Crystal record: LaTlSe2 (P63/mmc)

LaTlSe2 was built from YTlSe2 (P63/mmc) by replacing Y by La.

Method
r2SCAN: meta-GGA DFT (VASP), gave the structure
HSE06: hybrid DFT (VASP), at the r2SCAN geometry

Computing times, on virtual CPUs of a shared Intel Xeon server
Method | k-points | One run
r2SCAN (VASP) | 7×7×2 | 8.7 min on 1 CPU
SCAN (VASP) | 7×7×2 | 5.4 min on 4 CPUs
MN15-L (VASP) | 7×7×2 | 25 min on 2 CPUs
HSE06 (VASP) | 4×4×1 | 6.8 min on 2 CPUs
DD-RSH-CAM (VASP) | 4×4×1 | 8.7 min on 2 CPUs
One run is the wall time to compute the 8-atom cell from scratch, at fixed geometry with those k-points, plus any analysis of its bands, orbitals and charges, which differs between methods. One run of DD-RSH-CAM (VASP) leaves out the run for its permittivity.

Spin-orbit coupling is left out of the properties listed below, though the crystal holds Tl. For the thermal conductivity, force constants were fitted to randomly displaced supercells, with k-meshes of their own, for the phonons' Boltzmann equation with three-phonon, four-phonon and isotope scattering. The crystal is perfect, ordered and at its 0 K volume, and conduction and scattering by electrons are left out. With r2SCAN or PBEsol, half of about 90 measured crystals came within a fifth and nine in ten within a factor of 2, not counting the softest and most anharmonic, for which no value is given. Heat that tunnels between modes is added, by Wigner's formula. Where no program gave Born charges under r2SCAN, PBEsol's were used, which in eleven tests changed a value by up to 4%. A random alloy can conduct several times less than an ordered one, and tens of times less if its masses differ widely.

Structure
data_LaTlSe2
_symmetry_space_group_name_H-M 'P63/mmc'
_symmetry_Int_Tables_number 194
_cell_length_a 4.401
_cell_length_b 4.401
_cell_length_c 15.459
_cell_angle_alpha 90
_cell_angle_beta 90
_cell_angle_gamma 120
loop_
_atom_site_label
_atom_site_fract_x
_atom_site_fract_y
_atom_site_fract_z
Se1 0.6667 0.3333 0.1059
La1 0 0 0
Tl1 0.3333 0.6667 0.25

Stability
At 0 K, r2SCAN finds no imaginary vibration at the zone centre.

Properties
Property | r2SCAN | HSE06
Band gap (eV) | 2.04 | 2.33
Formation energy (eV/atom) | −1.669 | n/a
Volume per atom (Å³) | 32.42 | n/a
Mean lattice thermal conductivity at 300 K (W/(m K)) | 1.15 | n/a

In r2SCAN the gap is indirect; the valence edge is mainly Se p and Tl s; the conduction edge is mainly La f and Tl p.